Orthorhombic Li2MgBrCl3 from first principles

This crystal was derived from Li2MgBr4 (Cmmm) by replacing 75% of the Br by Cl in an ordered pattern.

Method
r2SCAN: meta-GGA DFT (our DFT code), gave the structure
PBEsol: plane-wave DFT (our DFT code), relaxed for itself
PET-OMat-S: machine-learned potential, relaxed for itself

Computing times, on virtual CPUs of a shared AMD EPYC server
Method | k-points | One run
r2SCAN (our DFT code) | 4×4×7 | 32 s on 1 CPU
PBEsol (our DFT code) | 4×4×7 | 18 s on 1 CPU
DD-RSH-CAM (VASP) | 2×2×4 | not given
HSE06 (VASP) | 3×3×4 | not given
PET-OMat-S | n/a | under 1 s on 1 CPU
One run is the wall time to compute the 7-atom cell from scratch, at fixed geometry with those k-points, plus any analysis of its bands, orbitals and charges, which differs between methods. One run of DD-RSH-CAM (VASP) leaves out the run for its permittivity. Semilocal runs correct the energies, forces and stresses of HSE06 (VASP) for a coarse k-mesh, and a single run's time leaves them out.

The formation energy's elemental references include the Br2 molecule.

Structure
data_Li2MgBrCl3
_symmetry_space_group_name_H-M 'Amm2'
_symmetry_Int_Tables_number 38
_cell_length_a 3.688
_cell_length_b 10.642
_cell_length_c 7.312
_cell_angle_alpha 90
_cell_angle_beta 90
_cell_angle_gamma 90
loop_
_atom_site_label
_atom_site_fract_x
_atom_site_fract_y
_atom_site_fract_z
Li1 0 0.2435 0.2437
Mg1 0.5 0 0.4988
Cl1 0 0 0.2661
Br1 0 0 0.7568
Cl2 0.5 0.2347 0.4955

Stability
At 0 K, r2SCAN finds no imaginary vibration at the zone centre. Its r2SCAN energy of mixing from Li2MgBr4 and Li2MgCl4 in the Cmmm structure is +6 meV/atom.

Properties
Property | r2SCAN | PBEsol | PET-OMat-S
Band gap (eV) | 5.90 | 4.98 | n/a
Formation energy (eV/atom) | −2.038 | −1.844 | −1.908
Volume per atom (Å³) | 20.50 | 19.97 | 20.99
Mean static permittivity | 10.0 | 9.6 | n/a
Bulk modulus (GPa) | n/a | 26 | 22

In r2SCAN the gap is direct; the valence edge is mainly Br p. The hybrid DD-RSH-CAM in the program VASP disagrees on the band gap, giving 8.08 eV. Local-orbital optB88-vdW in the program CP2K has no result, as it failed a test of convergence. TM in the program VASP has no result, as its relaxation didn't settle in 14 steps.